Orthorhombic NbMoV2S8 from first principles

This crystal was built from NbWV2O8 (Pmmm; itself made from VO2 by substitution) by replacing W by Mo, then replacing O by S.

How was it computed?
The geometry is from PBE (VASP, 520 eV cutoff) under symmetry constraints.

Computing times, on virtual CPUs of a shared server
Method | k-points | One run
PBE (VASP) | 10×4×4 | 3.5 min on 16 CPUs
One run is the wall time to compute the 12-atom cell from scratch, at fixed geometry with those k-points, plus any analysis of its bands, orbitals and charges, which differs between methods.

A machine-learned potential finds that this structure, once disturbed, distorts and gains at least 7 meV per atom. The density of states is a broadened average over interpolated bands, and can be 20% or more from the value at the Fermi level itself. In a related crystal, the spin moment per atom still moved on a denser k-mesh. The formation energy's elemental references include the S8 molecule. The spins were started parallel, and another order may lie lower.

What does the calculation predict?
Formation energy (eV/atom): PBE gives −0.687
Spin moment per atom (μB): PBE gives 0.11
Volume per atom (Å³): PBE gives 18.65
Density of states within 0.4 eV of E_F (states/eV per atom): PBE gives 0.71

It has no band gap in PBE, and the states at the Fermi level are mainly V d, S p and Mo d.

Where are the atoms?
The crystal is orthorhombic (Pmmm). Its primitive cell in extended XYZ format, in Å:
12
Lattice="-3.2513 0 0 0 -8.2596 0 0 0 8.3319" pbc="T T T"
S 0 0 5.846
S 0 0 2.486
S -1.626 -2.358 4.166
S -1.626 -5.902 4.166
S 0 -4.13 1.718
S 0 -4.13 6.614
S -1.626 -6.589 0
S -1.626 -1.671 0
V 0 0 0
V -1.626 0 4.166
Nb 0 -4.13 4.166
Mo -1.626 -4.13 0